Hg4ZnS4Se (R3m)

Hg4ZnS4Se was built from Cd4ZnS4Se (R3m; itself made from CdS by substitution) by replacing Cd by Hg.

Structure relaxed by r2SCAN in the program VASP. Also run on that structure: the hybrid HSE06 (VASP). Relaxed separately: PBEsol (VASP) and the machine-learned potential SevenNet-0.

Computing times, on virtual CPUs of a shared Intel Xeon server
Method | k-points | One run
r2SCAN (VASP) | 7×7×7 | 4.5 min on 6 CPUs
PBEsol (VASP) | 7×7×7 | 4.2 min on 1 CPU
r2SCAN+rVV10 (VASP) | 7×7×7 | 56 min on 2 CPUs
TASK (VASP) | 7×7×7 | 38 min on 2 CPUs
HSE06 (VASP) | 4×4×4 | 9.9 min on 16 CPUs
SevenNet-0 | n/a | under 1 s on 1 CPU
One run is the wall time to compute the 10-atom cell from scratch, at fixed geometry with those k-points, plus any analysis of its bands, orbitals and charges, which differs between methods.

Spin-orbit coupling is left out of the properties listed below, though the crystal holds Hg. The formation energy's elemental references include the S8 molecule.

The crystal is trigonal (R3m). Its primitive cell in extended XYZ format, in Å:
10
Lattice="4.1536 0 0 -2.0768 -3.5971 0 0 2.3981 -17.0254" pbc="T T T"
S 0 0 -2.514
S 0 -2.398 -5.978
S 0 0 -12.621
S 2.077 1.199 -16.075
Zn 0 0 -10.298
Se 2.077 -1.199 -9.564
Hg 2.077 -1.199 -16.989
Hg 0 -2.398 -3.428
Hg 2.077 -1.199 -6.901
Hg 2.077 1.199 -13.527

Zn has 1 S at 2.32 and 3 Se at 2.51 Å.

Method | Band gap (eV) | Formation energy (eV/atom) | Volume per atom (Å³) | Bulk modulus (GPa)
r2SCAN | 0.05 | −0.328 | 25.44 | n/a
HSE06 | 0.66 | n/a | n/a | n/a
PBEsol | 0.00 | −0.277 | 24.87 | n/a
SevenNet-0 | n/a | −0.252 | 26.39 | 48

The r2SCAN gap is so narrow that the bands may be crossed or inverted. The force field Stillinger-Weber disagrees on the bulk modulus, giving 70 GPa.

At 0 K, SevenNet-0 finds no imaginary vibration in a supercell of 40 atoms.